Relaxed structures: TiO2

In TiO2, one Ti atom in 8 was replaced by P, Y or La. All runs used one cell of 24 atoms, in which the atoms and the lattice relaxed.

P substituting for Ti in TiO2 (Pnma), 1 in 8, spin-polarized, relaxed in HSE06:
24
Lattice="0.0046 2.9497 -4.7654 0.0046 -2.9497 -4.7654 -9.323 0 0.0083" pbc="T T T"
O -8.895 -0.529 -8.613
O -4.341 -0.739 -8.081
O -6.885 0.737 -8.076
Ti -3.402 0.737 -7.371
Ti -6.015 -0.764 -6.942
O -2.529 -0.743 -6.321
O -5.122 0.737 -6.198
O -0.161 -2.212 -5.706
O -0.309 0.737 -5.717
O -7.267 -0.997 -5.501
O -7.267 2.472 -5.501
Ti -1.226 -0.73 -4.931
Ti -1.226 2.205 -4.931
Ti -7.972 0.737 -4.656
P -8.074 -2.212 -4.58
O -2.122 -2.212 -3.969
O -2.025 0.737 -3.907
O -8.899 -0.946 -3.847
O -4.345 -0.735 -3.316
O -6.735 0.737 -3.204
Ti -3.384 0.737 -2.52
Ti -6.019 -0.711 -2.177
O -2.533 -0.732 -1.556
O -5.006 0.737 -1.414

P substituting for Ti in TiO2 (Pnma), 1 in 8, spin-polarized, relaxed in PBEsol:
24
Lattice="0.0151 2.9302 -4.7744 0.0151 -2.9302 -4.7744 -9.3431 0 0.029" pbc="T T T"
O -8.883 -0.559 -8.581
O -4.354 -0.734 -8.114
O -6.87 0.733 -8.076
Ti -3.402 0.733 -7.37
Ti -6.005 -0.743 -6.951
O -2.518 -0.735 -6.335
O -5.065 0.733 -6.18
O -0.132 -2.198 -5.703
O -0.264 0.733 -5.742
O -7.273 -0.954 -5.487
O -7.273 2.42 -5.487
Ti -1.231 -0.729 -4.932
Ti -1.231 2.194 -4.932
Ti -7.986 0.733 -4.663
P -8.085 -2.198 -4.557
O -2.105 -2.198 -3.966
O -2.036 0.733 -3.918
O -8.898 -0.906 -3.807
O -4.369 -0.731 -3.339
O -6.785 0.733 -3.209
Ti -3.407 0.733 -2.529
Ti -6.02 -0.722 -2.177
O -2.533 -0.73 -1.56
O -5.015 0.733 -1.398

P substituting for Ti in TiO2 (Pnma), 1 in 8, spin-polarized, relaxed in r2SCAN:
24
Lattice="0.0215 2.9512 -4.7503 0.0215 -2.9512 -4.7503 -9.3588 0 0.0413" pbc="T T T"
O -8.897 -0.543 -8.527
O -4.352 -0.741 -8.073
O -6.887 0.738 -8.005
Ti -3.398 0.738 -7.356
Ti -6.017 -0.754 -6.866
O -2.511 -0.742 -6.315
O -5.064 0.738 -6.142
O -0.127 -2.213 -5.688
O -0.263 0.738 -5.718
O -7.279 -0.99 -5.432
O -7.279 2.466 -5.432
Ti -1.218 -0.732 -4.927
Ti -1.218 2.208 -4.927
Ti -7.975 0.738 -4.625
P -8.098 -2.213 -4.501
O -2.112 -2.213 -3.968
O -2.021 0.738 -3.906
O -8.919 -0.932 -3.776
O -4.374 -0.735 -3.322
O -6.768 0.738 -3.164
Ti -3.413 0.738 -2.542
Ti -6.038 -0.721 -2.116
O -2.532 -0.734 -1.565
O -5.009 0.738 -1.371

P substituting for Ti in TiO2 (Pnma), 1 in 8, spin-polarized, relaxed in r2SCAN+D3(BJ):
24
Lattice="0.0244 2.9449 -4.6907 0.0244 -2.9449 -4.6907 -9.3666 0 0.0469" pbc="T T T"
O -8.898 -0.544 -8.398
O -4.355 -0.741 -7.988
O -6.887 0.736 -7.895
Ti -3.401 0.736 -7.265
Ti -6.012 -0.751 -6.771
O -2.52 -0.739 -6.23
O -5.056 0.736 -6.044
O -0.261 0.736 -5.666
O -0.121 -2.209 -5.629
O -7.29 -0.991 -5.365
O -7.29 2.463 -5.365
Ti -1.212 -0.73 -4.865
Ti -1.212 2.202 -4.865
Ti -7.986 0.736 -4.564
P -8.107 -2.209 -4.438
O -2.101 -2.209 -3.912
O -2.007 0.736 -3.846
O -8.922 -0.929 -3.708
O -4.379 -0.732 -3.297
O -6.756 0.736 -3.133
Ti -3.425 0.736 -2.514
Ti -6.036 -0.722 -2.081
O -2.544 -0.733 -1.539
O -5.01 0.736 -1.33

Y substituting for Ti in TiO2 (Pnma), 1 in 8, spin-polarized, relaxed in HSE06:
24
Lattice="-0.013 3.0448 -4.9451 -0.013 -3.0448 -4.9451 -9.7665 0 -0.0243" pbc="T T T"
O -4.512 -0.752 -8.334
O -6.95 0.761 -8.139
Ti -3.519 0.761 -7.565
Ti -6.137 -0.692 -7.148
O -2.713 -0.734 -6.597
O -5.126 0.761 -6.413
O -0.665 0.761 -6.134
O -0.616 -2.284 -5.932
O -7.376 -0.548 -5.757
O -7.376 2.071 -5.757
Ti -1.47 -0.803 -5.146
Ti -1.47 2.325 -5.146
Y -8.37 -2.284 -4.898
Ti -8.214 0.761 -4.605
O -9.554 -0.527 -4.261
O -9.554 2.049 -4.261
O -2.274 -2.284 -4.1
O -2.322 0.761 -4.127
O -4.499 -0.77 -3.389
O -7.16 0.761 -3.142
Ti -3.58 0.761 -2.734
Ti -6.124 -0.83 -2.203
O -2.7 -0.788 -1.652
O -5.229 0.761 -1.534

Y substituting for Ti in TiO2 (Pnma), 1 in 8, spin-polarized, relaxed in PBEsol:
24
Lattice="0.0095 3.0346 -4.9591 0.0095 -3.0346 -4.9591 -9.7103 0 0.0206" pbc="T T T"
O -4.481 -0.75 -8.368
O -6.892 0.759 -8.113
Ti -3.469 0.759 -7.646
Ti -6.075 -0.688 -7.114
O -2.648 -0.734 -6.654
O -5.049 0.759 -6.398
O -0.575 0.759 -6.054
O -0.557 -2.276 -5.961
O -7.315 -0.535 -5.724
O -7.315 2.053 -5.724
Ti -1.426 -0.781 -5.188
Ti -1.426 2.298 -5.188
Y -8.283 -2.276 -4.876
Ti -8.183 0.759 -4.556
O -2.309 0.759 -4.161
O -2.265 -2.276 -4.146
O -9.48 -0.557 -4.148
O -9.48 2.074 -4.148
O -4.491 -0.768 -3.409
O -7.114 0.759 -3.095
Ti -3.553 0.759 -2.753
Ti -6.085 -0.829 -2.155
O -2.658 -0.784 -1.695
O -5.165 0.759 -1.497

Y substituting for Ti in TiO2 (Pnma), 1 in 8, spin-polarized, relaxed in r2SCAN:
24
Lattice="0.0053 3.0525 -4.9141 0.0053 -3.0525 -4.9141 -9.7951 0 0.012" pbc="T T T"
O -4.528 -0.755 -8.304
O -6.955 0.763 -8.034
Ti -3.512 0.763 -7.563
Ti -6.124 -0.69 -7.04
O -2.689 -0.733 -6.592
O -5.088 0.763 -6.331
O -0.612 0.763 -6.091
O -0.581 -2.289 -5.933
O -7.354 -0.535 -5.639
O -7.354 2.061 -5.639
Ti -1.448 -0.8 -5.144
Ti -1.448 2.326 -5.144
Y -8.371 -2.289 -4.852
Ti -8.241 0.763 -4.492
O -9.574 -0.544 -4.161
O -9.574 2.07 -4.161
O -2.279 -2.289 -4.111
O -2.319 0.763 -4.128
O -4.534 -0.771 -3.39
O -7.202 0.763 -3.012
Ti -3.597 0.763 -2.75
Ti -6.129 -0.836 -2.125
O -2.694 -0.793 -1.677
O -5.207 0.763 -1.48

Y substituting for Ti in TiO2 (Pnma), 1 in 8, spin-polarized, relaxed in r2SCAN+D3(BJ):
24
Lattice="0.02 3.0432 -4.7268 0.02 -3.0432 -4.7268 -9.7879 0 0.042" pbc="T T T"
O -4.597 -0.741 -8.057
O -6.991 0.761 -7.56
Ti -3.539 0.761 -7.424
Ti -6.081 -0.657 -6.613
O -2.668 -0.735 -6.473
O -4.983 0.761 -6.004
O -0.557 0.761 -6.009
O -0.538 -2.282 -5.86
Ti -1.415 -0.792 -5.07
O -7.158 -0.487 -5.104
O -7.158 2.008 -5.104
Ti -1.415 2.314 -5.07
Y -8.331 -2.282 -4.808
O -2.28 -2.282 -4.085
Ti -8.233 0.761 -4.07
O -2.322 0.761 -4.094
O -9.558 -0.565 -4.001
O -9.558 2.087 -4.001
O -4.617 -0.78 -3.331
Ti -3.639 0.761 -2.75
O -7.415 0.761 -2.436
Ti -6.101 -0.864 -1.887
O -2.688 -0.787 -1.746
O -5.131 0.761 -1.383

La substituting for Ti in TiO2 (Pnma), 1 in 8, spin-polarized, relaxed in HSE06:
24
Lattice="-0.0295 3.0461 -4.843 -0.0484 -3.2619 -4.9798 -9.9654 -0.0303 -0.0776" pbc="T T T"
O -4.491 -0.776 -8.219
O -6.964 0.602 -8.146
Ti -3.184 0.542 -7.199
Ti -5.999 -0.532 -7.113
O -5.05 0.856 -6.444
O -3.05 -1.14 -6.332
O -1.349 0.558 -6.224
O -0.77 -2.565 -6.056
O -7.402 -0.48 -5.665
O -7.356 1.652 -5.547
La -8.406 -2.597 -5.394
Ti -1.518 -1.204 -5.192
Ti -1.568 2.037 -5.173
O -9.772 -0.843 -4.493
Ti -8.544 0.524 -4.455
O -9.755 1.906 -4.437
O -2.268 -2.41 -3.972
O -2.38 0.9 -3.936
O -4.772 -0.495 -3.581
O -7.743 0.339 -2.864
Ti -3.721 0.803 -2.7
Ti -6.127 -0.774 -2.474
O -2.946 -0.692 -1.627
O -5.593 0.834 -1.614

La substituting for Ti in TiO2 (Pnma), 1 in 8, spin-polarized, relaxed in PBEsol:
24
Lattice="-0.0059 3.0614 -4.8603 0.0005 -3.0833 -4.8744 -9.9548 0.01 -0.0034" pbc="T T T"
O -4.481 -0.733 -8.211
O -6.945 0.761 -8.186
Ti -6.047 -0.615 -7.209
Ti -3.228 0.753 -7.115
O -5.135 0.786 -6.344
O -3.027 -0.921 -6.213
O -1.292 0.745 -6.137
O -0.79 -2.325 -5.896
O -7.387 -0.322 -5.679
O -7.4 1.848 -5.683
La -8.457 -2.309 -5.378
Ti -1.536 -0.88 -5.006
Ti -1.543 2.199 -5.013
Ti -8.425 0.761 -4.426
O -9.685 -0.579 -4.302
O -9.679 2.102 -4.287
O -2.228 -2.286 -3.831
O -2.243 0.799 -3.822
O -4.515 -0.749 -3.372
O -7.461 0.75 -2.896
Ti -3.679 0.775 -2.607
Ti -6.072 -0.873 -2.373
O -5.455 0.785 -1.558
O -3.018 -0.617 -1.365

La substituting for Ti in TiO2 (Pnma), 1 in 8, spin-polarized, relaxed in r2SCAN:
24
Lattice="-0.0066 3.0756 -4.8567 0.0002 -3.1142 -4.8812 -10.0031 0.0107 -0.0044" pbc="T T T"
O -4.504 -0.751 -8.214
O -6.958 0.754 -8.191
Ti -6.06 -0.604 -7.201
Ti -3.235 0.737 -7.117
O -5.147 0.799 -6.357
O -3.031 -0.93 -6.222
O -1.269 0.736 -6.127
O -0.793 -2.353 -5.9
O -7.444 -0.312 -5.688
O -7.458 1.822 -5.688
La -8.482 -2.342 -5.367
Ti -1.528 -0.924 -5.011
Ti -1.543 2.18 -5.016
Ti -8.499 0.749 -4.413
O -9.741 -0.606 -4.277
O -9.737 2.107 -4.26
O -2.245 -2.302 -3.835
O -2.273 0.811 -3.83
O -4.569 -0.71 -3.399
O -7.505 0.726 -2.906
Ti -3.694 0.781 -2.606
Ti -6.098 -0.86 -2.388
O -5.491 0.796 -1.553
O -3.02 -0.64 -1.39

La substituting for Ti in TiO2 (Pnma), 1 in 8, spin-polarized, relaxed in r2SCAN+D3(BJ):
24
Lattice="-0.0028 3.068 -4.8053 0.005 -3.0852 -4.8152 -10.0023 0.0125 0.0053" pbc="T T T"
O -4.511 -0.742 -8.134
O -6.951 0.764 -8.112
Ti -6.068 -0.62 -7.129
Ti -3.256 0.756 -7.042
O -5.159 0.793 -6.262
O -3.03 -0.9 -6.141
O -1.233 0.751 -6.055
O -0.788 -2.321 -5.839
O -7.448 -0.292 -5.618
O -7.475 1.828 -5.634
La -8.492 -2.307 -5.303
Ti -1.526 2.2 -4.952
Ti -1.518 -0.876 -4.944
Ti -8.503 0.769 -4.349
O -9.733 -0.589 -4.178
O -9.73 2.127 -4.165
O -2.24 -2.286 -3.787
O -2.259 0.8 -3.778
O -4.547 -0.735 -3.357
O -7.469 0.768 -2.868
Ti -3.692 0.778 -2.57
Ti -6.086 -0.873 -2.35
O -5.471 0.785 -1.517
O -3.026 -0.636 -1.351
